Relaxed structures: BaTaNO2

In BaTaNO2, every Ba atom was replaced by Ca or Sr. Each began in the structure of BaTaNO2, and the atoms and the lattice relaxed within its symmetry.

BaTaNO2 (P4mm), relaxed in PBEsol (VASP):
{"group": "P4mm", "cell": {"a": 4.052, "c": 4.232}, "sites": [["Ba", "1a", 0, 0, 0.998], ["N", "1b", 0.5, 0.5, 0.0377], ["O", "2c", 0, 0.5, 0.53], ["Ta", "1b", 0.5, 0.5, 0.4823]]}

CaTaNO2 (P4mm), unstable to distortion according to a learned potential, relaxed in PBEsol (VASP):
{"group": "P4mm", "cell": {"a": 3.877, "c": 4.345}, "sites": [["Ca", "1a", 0, 0, 0.9247], ["N", "1b", 0.5, 0.5, 0.0448], ["O", "2c", 0, 0.5, 0.5682], ["Ta", "1b", 0.5, 0.5, 0.472]]}

CaTaNO2 (P4mm), unstable to distortion according to a learned potential, relaxed in r2SCAN (VASP):
{"group": "P4mm", "cell": {"a": 3.854, "c": 4.519}, "sites": [["Ca", "1a", 0, 0, 0.9157], ["N", "1b", 0.5, 0.5, 0.0569], ["O", "2c", 0, 0.5, 0.571], ["Ta", "1b", 0.5, 0.5, 0.4632]]}

SrTaNO2 (P4mm), held on the lattice of BaTaNO2, relaxed in HSE06 (VASP):
{"group": "P4mm", "cell": {"a": 4.046, "c": 4.333}, "sites": [["N", "1b", 0.5, 0.5, 0.0503], ["O", "2c", 0, 0.5, 0.5452], ["Sr", "1a", 0, 0, 0.9622], ["Ta", "1b", 0.5, 0.5, 0.4749]]}

SrTaNO2 (P4mm), held on the lattice of BaTaNO2, relaxed in PBEsol (VASP):
{"group": "P4mm", "cell": {"a": 4.052, "c": 4.231}, "sites": [["N", "1b", 0.5, 0.5, 0.0386], ["O", "2c", 0, 0.5, 0.5411], ["Sr", "1a", 0, 0, 0.9744], ["Ta", "1b", 0.5, 0.5, 0.4828]]}

SrTaNO2 (P4mm), held on the lattice of BaTaNO2, relaxed in r2SCAN (VASP):
{"group": "P4mm", "cell": {"a": 4.061, "c": 4.331}, "sites": [["N", "1b", 0.5, 0.5, 0.0486], ["O", "2c", 0, 0.5, 0.5445], ["Sr", "1a", 0, 0, 0.9645], ["Ta", "1b", 0.5, 0.5, 0.4758]]}
